Relaxed structures: Nb2O2IBr3

In Nb2O2IBr3, every Nb atom was replaced by V, Mo, Ru or W. Each began in the structure of Nb2O2IBr3, and the atoms and the lattice relaxed within its symmetry.

Nb2O2IBr3 (P1), relaxed in r2SCAN+rVV10 (our DFT code):
8
Lattice="-0.0011 3.8778 -0.0008 -7.1714 -0.0003 -0.0024 1.7504 -1.9422 6.8745" pbc="T T T"
I 0.006 0.16 1.942
Br -3.595 0.133 2.061
Br -1.836 2.084 4.742
Br -5.42 2.094 5.12
O -3.389 0.118 6.832
O -0.282 0.12 6.839
Nb -3.344 1.941 6.846
Nb -0.328 -1.933 6.853

V2O2IBr3 (P1), spin-polarized, relaxed in rVV10 (our DFT code):
8
Lattice="-0.0005 3.7506 -0.0001 -7.4897 -0.0017 -0.0056 1.8321 -1.8769 6.4699" pbc="T T T"
Br -3.74 0.179 1.747
I -0.009 0.177 1.948
Br -1.931 2.057 4.65
Br -5.639 2.056 4.713
O -3.761 0.127 6.445
O -0.065 0.134 6.417
V -3.752 1.789 6.445
V -0.073 1.797 6.432

Mo2O2IBr3 (started in P1), spin-polarized, unstable to distortion according to a learned potential, relaxed in rVV10 (our DFT code) (doubtful: it relaxed to a cell whose proportions differ from the given one's by over 8%):
{"group": "Cm", "cell": {"a": 13.672, "b": 3.806, "c": 7.548, "beta": 105.81}, "sites": [["Br", "2a", 0.1686, 0, 0.0718], ["Br", "2a", 0.1737, 0, 0.5696], ["Br", "2a", 0.3867, 0.5, 0.4312], ["I", "2a", 0.3742, 0.5, 0.9235], ["Mo", "2a", 0.0287, 0, 0.255], ["Mo", "2a", 0.03, 0, 0.7467], ["O", "2a", 0.0291, 0.5, 0.2554], ["O", "2a", 0.0307, 0.5, 0.7468]]}

Mo2O2IBr3 (P1), spin-polarized, unstable to distortion according to a learned potential, relaxed in LDA (SIESTA) (doubtful):
8
Lattice="-0.001 3.7475 0.0006 -6.9026 -0.0009 -0.0064 1.6904 -1.874 6.3969" pbc="T T T"
I 0.011 0.103 1.855
Br -3.476 0.103 2.033
Br -1.751 1.977 4.293
Br -5.214 1.977 4.708
Mo -3.176 -1.771 6.359
Mo -0.344 -1.77 6.378
O -3.196 0.103 6.354
O -0.325 0.104 6.376

Ru2O2IBr3 (started in P1), relaxed in rVV10 (our DFT code) (doubtful: it relaxed to a cell whose proportions differ from the given one's by over 8%):
{"group": "Cm", "cell": {"a": 12.851, "b": 3.726, "c": 7.737, "beta": 107.33}, "sites": [["Br", "2a", 0.1683, 0, 0.0717], ["Br", "2a", 0.1745, 0, 0.5704], ["Br", "2a", 0.3874, 0.5, 0.4312], ["I", "2a", 0.3748, 0.5, 0.9238], ["O", "2a", 0.0291, 0.5, 0.255], ["O", "2a", 0.0305, 0.5, 0.7471], ["Ru", "2a", 0.028, 0, 0.2539], ["Ru", "2a", 0.0291, 0, 0.7471]]}

Ru2O2IBr3 (P1), relaxed in LDA (SIESTA):
8
Lattice="-0.0008 3.6516 0.002 -7.5576 -0.0011 -0.0092 1.8621 -1.8226 5.7598" pbc="T T T"
Br -3.774 0.1 1.658
I -0.009 0.1 1.82
Br -1.937 1.931 4.018
Br -5.674 1.93 4.091
Ru -3.774 -1.722 5.748
Ru -0.059 -1.722 5.735
O -3.771 0.104 5.739
O -0.063 0.104 5.72

W2O2IBr3 (started in P1), unstable to distortion according to a learned potential, relaxed in rVV10 (our DFT code) (doubtful: it relaxed to a cell whose proportions differ from the given one's by over 8%):
{"group": "Cm", "cell": {"a": 14.108, "b": 3.843, "c": 6.999, "beta": 104.26}, "sites": [["Br", "2a", 0.1557, 0, 0.0635], ["Br", "2a", 0.188, 0, 0.5801], ["Br", "2a", 0.3721, 0.5, 0.4208], ["I", "2a", 0.3877, 0.5, 0.9317], ["O", "2a", 0.0295, 0.5, 0.711], ["O", "2a", 0.0301, 0.5, 0.2912], ["W", "2a", 0.0291, 0, 0.701], ["W", "2a", 0.0297, 0, 0.3007]]}

W2O2IBr3 (P1), unstable to distortion according to a learned potential, relaxed in LDA (SIESTA):
8
Lattice="-0.0006 3.7694 -0.0001 -6.814 -0.0013 -0.0122 1.6658 -1.886 6.4669" pbc="T T T"
I 0.007 0.105 1.869
Br -3.43 0.104 2.062
Br -1.73 1.986 4.329
Br -5.148 1.986 4.756
W -3.112 -1.782 6.427
W -0.368 -1.782 6.446
O -3.166 0.103 6.42
O -0.316 0.103 6.443

Ru2O2IBr3 (P1), held on the lattice of Nb2O2IBr3, relaxed in r2SCAN+rVV10 (our DFT code):
8
Lattice="-0.0011 3.877 -0.0008 -7.1713 -0.0003 0.0002 1.748 -1.9418 6.875" pbc="T T T"
Br -3.585 0.108 1.765
I -0.001 0.108 1.939
Br -1.841 2.042 5.031
Br -5.422 2.042 5.1
O -0.072 0.104 6.848
Ru -3.607 -1.835 6.858
Ru -0.068 -1.834 6.855
O -3.604 0.104 6.852

Ru2O2IBr3 (P1), held on the lattice of Nb2O2IBr3, relaxed in rVV10 (our DFT code):
8
Lattice="-0.0013 3.9051 -0.0012 -7.2737 -0.0001 -0.0003 1.7735 -1.9566 6.8467" pbc="T T T"
Br -3.635 0.109 1.808
I -0.002 0.109 1.987
Br -5.498 2.056 5.028
Br -1.868 2.056 4.956
Ru -3.659 -1.848 6.83
Ru -0.067 -1.848 6.826
O -3.657 0.104 6.823
O -0.071 0.104 6.818

Ru2O2IBr3 (P1), held on the lattice of Nb2O2IBr3, relaxed in LDA (SIESTA):
8
Lattice="-0.0008 3.8209 0.0002 -7.0681 -0.0009 0.0023 1.7206 -1.9119 6.5039" pbc="T T T"
Br -3.53 0.106 1.756
I -0.003 0.106 1.953
Br -5.344 2.015 4.739
Br -1.82 2.015 4.67
Ru -3.557 -1.807 6.485
Ru -0.069 -1.806 6.477
O -3.557 0.104 6.481
O -0.07 0.104 6.472
